Relaxed structures: CoNi3Si4

Biaxial strain was applied to CoNi3Si4 in the (100) plane. Positive strain is tensile. Indices refer to the conventional cell of the ordered crystal (Pm). The atoms and the rest of the lattice relaxed, so that the only stress is the imposed one.

CoNi3Si4 (Pm), +1% biaxial strain in the (100) plane, relaxed in PBEsol:
{"group": "Pm", "cell": {"a": 5.086, "b": 3.272, "c": 5.682, "beta": 90.14}, "sites": [["Co", "1b", 0.4925, 0.5, 0.6916], ["Ni", "1a", 0.0062, 0, 0.1914], ["Ni", "1a", 0.507, 0, 0.3085], ["Ni", "1b", 0.9911, 0.5, 0.8097], ["Si", "1a", 0.1894, 0, 0.5842], ["Si", "1a", 0.6762, 0, 0.9163], ["Si", "1b", 0.3219, 0.5, 0.0753], ["Si", "1b", 0.8157, 0.5, 0.423]]}

CoNi3Si4 (Pm), +2% biaxial strain in the (100) plane, relaxed in PBEsol:
{"group": "Pm", "cell": {"a": 5.04, "b": 3.304, "c": 5.738, "beta": 90.14}, "sites": [["Co", "1b", 0.4926, 0.5, 0.6931], ["Ni", "1a", 0.006, 0, 0.1927], ["Ni", "1a", 0.5068, 0, 0.3073], ["Ni", "1b", 0.9913, 0.5, 0.808], ["Si", "1a", 0.19, 0, 0.5848], ["Si", "1a", 0.6767, 0, 0.9158], ["Si", "1b", 0.3213, 0.5, 0.0757], ["Si", "1b", 0.8153, 0.5, 0.4226]]}

CoNi3Si4 (Pm), +3% biaxial strain in the (100) plane, relaxed in PBEsol:
{"group": "Pm", "cell": {"a": 5.003, "b": 3.337, "c": 5.794, "beta": 90.14}, "sites": [["Co", "1b", 0.4928, 0.5, 0.6946], ["Ni", "1a", 0.0058, 0, 0.1941], ["Ni", "1a", 0.5066, 0, 0.3063], ["Ni", "1b", 0.9915, 0.5, 0.8061], ["Si", "1a", 0.1908, 0, 0.5853], ["Si", "1a", 0.6773, 0, 0.9154], ["Si", "1b", 0.3206, 0.5, 0.076], ["Si", "1b", 0.8147, 0.5, 0.4222]]}

CoNi3Si4 (Pm), +3% biaxial strain in the (100) plane, other dimensions held, relaxed in PBEsol:
{"group": "Pm", "cell": {"a": 5.14, "b": 3.337, "c": 5.794, "beta": 90.15}, "sites": [["Co", "1b", 0.494, 0.5, 0.6942], ["Ni", "1a", 0.0044, 0, 0.194], ["Ni", "1a", 0.5055, 0, 0.3063], ["Ni", "1b", 0.9927, 0.5, 0.8068], ["Si", "1a", 0.1923, 0, 0.5843], ["Si", "1a", 0.678, 0, 0.9164], ["Si", "1b", 0.32, 0.5, 0.0746], ["Si", "1b", 0.8132, 0.5, 0.4234]]}
